KBaHgBi (F-43m)

The starting structure is a calculated one from the Open Quantum Materials Database.

How was it computed?
r2SCAN: meta-GGA DFT (VASP), gave the structure
HSE06: hybrid DFT (VASP), at the r2SCAN geometry

Computing times, on virtual CPUs of a shared Intel Xeon server
Method | k-points | One run
r2SCAN (VASP) | 6×6×6 | not given
rSCAN (GPAW) | 6×6×6 | 2.7 min on 2 CPUs
MN15-L (VASP) | 6×6×6 | not given
HSE06 (VASP) | 3×3×3 | not given
HSEsol (VASP) | 3×3×3 | not given
One run is the wall time to compute the 4-atom cell from scratch, at fixed geometry with those k-points, plus any analysis of its bands, orbitals and charges, which differs between methods.

Spin-orbit coupling is left out of the properties listed below, though the crystal holds Bi and Hg. For the thermal conductivity, force constants were fitted to randomly displaced supercells, with k-meshes of their own, for the phonons' Boltzmann equation with three-phonon, four-phonon and isotope scattering. The crystal is perfect, ordered and at its 0 K volume, and conduction and scattering by electrons are left out. With r2SCAN or PBEsol, half of about 90 measured crystals came within a fifth and nine in ten within a factor of 2, not counting the softest and most anharmonic, for which no value is given. Heat that tunnels between modes is added, by Wigner's formula. Where no program gave Born charges under r2SCAN, PBEsol's were used, which in eleven tests changed a value by up to 4%. Where vibrations are sensitive to thermal motion, as here, PBEsol has typically come out a sixth too low. A random alloy can conduct several times less than an ordered one, and tens of times less if its masses differ widely.

What does the calculation predict?
Property | r2SCAN | HSE06
Band gap (eV) | 0.96 | 1.09
Formation energy (eV/atom) | −0.766 | n/a
Volume per atom (Å³) | 37.15 | n/a
Mean lattice thermal conductivity at 300 K (W/(m K)) | 0.512 | n/a

In r2SCAN the gap is indirect; the valence edge is mainly Bi p and Hg s; the conduction edge is mainly Hg p and Ba d. Local-orbital PBEsol in the program SIESTA disagrees on the band gap, giving 0.63 eV. WC in the program Quantum ESPRESSO disagrees on the band gap, giving 0.64 eV.

What is known of its stability?
At 0 K, r2SCAN finds no imaginary vibration at the zone centre, though the machine-learned potential PET-MAD-S 1.6 finds a vibration that is very soft or unstable.

Where are the atoms?
The crystal is cubic (F-43m). Its primitive cell in extended XYZ format, in Å:
4
Lattice="0 4.204 4.204 4.204 0 4.204 4.204 4.204 0" pbc="T T T"
K 0 0 0
Ba 4.204 4.204 4.204
Hg 6.306 6.306 6.306
Bi 2.102 2.102 2.102